Relaxed structures: LiNbO3

In LiNbO3, every Li atom was replaced by K or Cu. Each began in the structure of LiNbO3, and the atoms and the lattice relaxed within its symmetry.

LiNbO3 (R-3c), unstable to distortion according to a learned potential, relaxed in PBE (VASP):
{"group": "R-3c", "cell": {"a": 5.222, "c": 13.783}, "sites": [["Li", "6a", 0, 0, 0.25], ["Nb", "6b", 0, 0, 0], ["O", "18e", 0, 0.3806, 0.75]]}

CuNbO3 (R-3c), unstable to distortion according to a learned potential, relaxed in WC (SIESTA):
{"group": "R-3c", "cell": {"a": 5.19, "c": 14.125}, "sites": [["Cu", "6a", 0, 0, 0.25], ["Nb", "6b", 0, 0, 0], ["O", "18e", 0, 0.3811, 0.25]]}
